Relaxed structures: NiAsS

In NiAsS, every Ni atom was replaced by Cu, Zn or Pt. Each began in the structure of NiAsS, and the atoms and the lattice relaxed within its symmetry.

NiAsS (Pmn21), relaxed in PBEsol (our DFT code):
{"group": "Pmn2_1", "cell": {"a": 3.537, "b": 4.624, "c": 5.583}, "sites": [["As", "2a", 0, 0.458, 0.3775], ["Ni", "2a", 0, 0.2359, 0.0001], ["S", "2a", 0, 0.0493, 0.6269]]}

NiAsS (Pmn21), relaxed in LDA (VASP):
{"group": "Pmn2_1", "cell": {"a": 3.511, "b": 4.596, "c": 5.549}, "sites": [["As", "2a", 0, 0.4585, 0.3767], ["Ni", "2a", 0, 0.2358, 0.0001], ["S", "2a", 0, 0.0483, 0.6277]]}

NiAsS (Pmn21), relaxed in BEEF-vdW (VASP):
{"group": "Pmn2_1", "cell": {"a": 3.618, "b": 4.734, "c": 5.728}, "sites": [["As", "2a", 0, 0.4544, 0.3802], ["Ni", "2a", 0, 0.2395, 0.0003], ["S", "2a", 0, 0.0559, 0.624]]}

NiAsS (Pmn21), relaxed in r2SCAN+rVV10 (our DFT code):
{"group": "Pmn2_1", "cell": {"a": 3.54, "b": 4.672, "c": 5.624}, "sites": [["As", "2a", 0, 0.4541, 0.3793], ["Ni", "2a", 0, 0.2411, 0.0003], ["S", "2a", 0, 0.055, 0.625]]}

CuAsS (Pmn21), relaxed in PBEsol (our DFT code):
{"group": "Pmn2_1", "cell": {"a": 3.547, "b": 4.847, "c": 5.831}, "sites": [["As", "2a", 0, 0.4435, 0.3843], ["Cu", "2a", 0, 0.2256, 0.0019], ["S", "2a", 0, 0.0727, 0.6183]]}

CuAsS (Pmn21), relaxed in LDA (VASP):
{"group": "Pmn2_1", "cell": {"a": 3.513, "b": 4.816, "c": 5.794}, "sites": [["As", "2a", 0, 0.4441, 0.3834], ["Cu", "2a", 0, 0.2251, 0.002], ["S", "2a", 0, 0.072, 0.619]]}

CuAsS (Pmn21), relaxed in BEEF-vdW (VASP):
{"group": "Pmn2_1", "cell": {"a": 3.613, "b": 5.021, "c": 6.016}, "sites": [["As", "2a", 0, 0.4346, 0.3876], ["Cu", "2a", 0, 0.2286, 0.0018], ["S", "2a", 0, 0.0815, 0.6151]]}

CuAsS (Pmn21), relaxed in r2SCAN+rVV10 (our DFT code):
{"group": "Pmn2_1", "cell": {"a": 3.522, "b": 4.922, "c": 5.895}, "sites": [["As", "2a", 0, 0.435, 0.3861], ["Cu", "2a", 0, 0.2325, 0.002], ["S", "2a", 0, 0.0785, 0.6164]]}

ZnAsS (Pmn21), relaxed in PBEsol (our DFT code):
{"group": "Pmn2_1", "cell": {"a": 3.439, "b": 5.153, "c": 6.182}, "sites": [["As", "2a", 0, 0.427, 0.3834], ["S", "2a", 0, 0.0928, 0.6121], ["Zn", "2a", 0, 0.2182, 0.009]]}

ZnAsS (Pmn21), relaxed in LDA (VASP):
{"group": "Pmn2_1", "cell": {"a": 3.416, "b": 5.114, "c": 6.125}, "sites": [["As", "2a", 0, 0.4282, 0.3828], ["S", "2a", 0, 0.0916, 0.613], ["Zn", "2a", 0, 0.2186, 0.0087]]}

ZnAsS (Pmn21), relaxed in BEEF-vdW (VASP) (doubtful: it relaxed to a cell whose proportions differ from the given one's by over 8%):
{"group": "Pmn2_1", "cell": {"a": 3.508, "b": 5.081, "c": 6.986}, "sites": [["As", "2a", 0, 0.4284, 0.3823], ["S", "2a", 0, 0.0917, 0.588], ["Zn", "2a", 0, 0.2341, 0.0342]]}

ZnAsS (Pmn21), relaxed in r2SCAN+rVV10 (our DFT code):
{"group": "Pmn2_1", "cell": {"a": 3.455, "b": 5.159, "c": 6.253}, "sites": [["As", "2a", 0, 0.4229, 0.385], ["S", "2a", 0, 0.0917, 0.6095], ["Zn", "2a", 0, 0.2236, 0.01]]}

PtAsS (Pmn21), relaxed in PBEsol (our DFT code):
{"group": "Pmn2_1", "cell": {"a": 3.856, "b": 4.796, "c": 5.874}, "sites": [["As", "2a", 0, 0.4546, 0.3852], ["Pt", "2a", 0, 0.25, 0.0009], ["S", "2a", 0, 0.0549, 0.6184]]}

PtAsS (Pmn21), relaxed in LDA (VASP):
{"group": "Pmn2_1", "cell": {"a": 3.837, "b": 4.775, "c": 5.855}, "sites": [["As", "2a", 0, 0.4546, 0.3849], ["Pt", "2a", 0, 0.2496, 0.001], ["S", "2a", 0, 0.0542, 0.6186]]}

PtAsS (Pmn21), relaxed in BEEF-vdW (VASP):
{"group": "Pmn2_1", "cell": {"a": 3.923, "b": 4.914, "c": 6.001}, "sites": [["As", "2a", 0, 0.4516, 0.3866], ["Pt", "2a", 0, 0.2564, 0.0012], ["S", "2a", 0, 0.0627, 0.6166]]}

PtAsS (Pmn21), relaxed in r2SCAN+rVV10 (our DFT code):
{"group": "Pmn2_1", "cell": {"a": 3.851, "b": 4.848, "c": 5.887}, "sites": [["As", "2a", 0, 0.4517, 0.3862], ["Pt", "2a", 0, 0.2563, 0.0013], ["S", "2a", 0, 0.0618, 0.617]]}

CuAsS (Pmn21), held on the lattice of NiAsS, relaxed in r2SCAN (our DFT code):
{"group": "Pmn2_1", "cell": {"a": 3.557, "b": 4.686, "c": 5.641}, "sites": [["As", "2a", 0, 0.446, 0.3841], ["Cu", "2a", 0, 0.2299, 0.002], ["S", "2a", 0, 0.0687, 0.6183]]}

CuAsS (Pmn21), held on the lattice of NiAsS, relaxed in PBEsol (our DFT code):
{"group": "Pmn2_1", "cell": {"a": 3.537, "b": 4.624, "c": 5.583}, "sites": [["As", "2a", 0, 0.4534, 0.3815], ["Cu", "2a", 0, 0.2234, 0.0027], ["S", "2a", 0, 0.0649, 0.6203]]}

CuAsS (Pmn21), held on the lattice of NiAsS, relaxed in LDA (VASP):
{"group": "Pmn2_1", "cell": {"a": 3.511, "b": 4.595, "c": 5.55}, "sites": [["As", "2a", 0, 0.454, 0.3807], ["Cu", "2a", 0, 0.2233, 0.0027], ["S", "2a", 0, 0.0641, 0.6211]]}

CuAsS (Pmn21), held on the lattice of NiAsS, relaxed in BEEF-vdW (VASP):
{"group": "Pmn2_1", "cell": {"a": 3.618, "b": 4.734, "c": 5.728}, "sites": [["As", "2a", 0, 0.4482, 0.3844], ["Cu", "2a", 0, 0.2254, 0.0024], ["S", "2a", 0, 0.0697, 0.6178]]}

CuAsS (Pmn21), held on the lattice of NiAsS, relaxed in r2SCAN+rVV10 (our DFT code):
{"group": "Pmn2_1", "cell": {"a": 3.54, "b": 4.672, "c": 5.623}, "sites": [["As", "2a", 0, 0.4465, 0.3835], ["Cu", "2a", 0, 0.2294, 0.0022], ["S", "2a", 0, 0.0684, 0.6188]]}
